Tetragonal RbCs4Cl3Br2 from first principles

This crystal was modelled from RbK4Cl3Br2 (P4/mmm; itself made from KCl by substitution) by replacing K by Cs.

The geometry is from PBE (VASP, 450 eV cutoff) under symmetry constraints. Single-point runs followed with the hybrid HSE06@PBE (GPAW) and SCAN (GPAW). Values from the machine-learned potential PET-OMat-S follow a separate relaxation.

Computing times, on virtual CPUs of a shared server
Method | k-points | One run
PBE (VASP) | 6×6×1 | not given
SCAN (GPAW) | 6×6×1 | 7.9 min on 4 CPUs
HSE06@PBE (GPAW) | 3×3×1 | 26 s on 4 CPUs
PET-OMat-S | n/a | under 1 s on 1 CPU
One run is the wall time to compute the 10-atom cell from scratch, at fixed geometry with those k-points, plus any analysis of its bands, orbitals and charges, which differs between methods.

The formation energy's elemental references include the Br2 molecule.

The crystal is tetragonal (P4/mmm). Its primitive cell in extended XYZ format, in Å:
10
Lattice="4.2381 0 0 0 4.2381 0 0 0 21.2736" pbc="T T T"
Cl 2.119 2.119 19.306
Cl 2.119 2.119 1.968
Cl 2.119 2.119 10.637
Cs 0 0 12.726
Cs 0 0 17.203
Cs 0 0 4.071
Cs 0 0 8.547
Br 2.119 2.119 14.965
Br 2.119 2.119 6.309
Rb 0 0 0

Band gap (eV): PBE gives 4.37, HSE06@PBE gives 5.50, SCAN gives 5.06
Formation energy (eV/atom): PBE gives −1.889, PET-OMat-S gives −1.979
Volume per atom (Å³): PBE gives 38.21, PET-OMat-S gives 38.27
Bulk modulus (GPa): PBE gives 14, PET-OMat-S gives 14
Harmonic-mean electron mass (m_e): PBE gives 0.359
Shear modulus (GPa): PBE gives 6, PET-OMat-S gives 4
Debye temperature from elasticity (K): PBE gives 121, PET-OMat-S gives 105
Highest TO phonon at Γ (cm⁻¹): PBE gives 139, PET-OMat-S gives 137

In PBE the gap is nearly direct; the valence edge is mainly Br p; the conduction edge is mainly Cs s and Cl s.

At 0 K, PBE finds no imaginary vibration at the zone centre.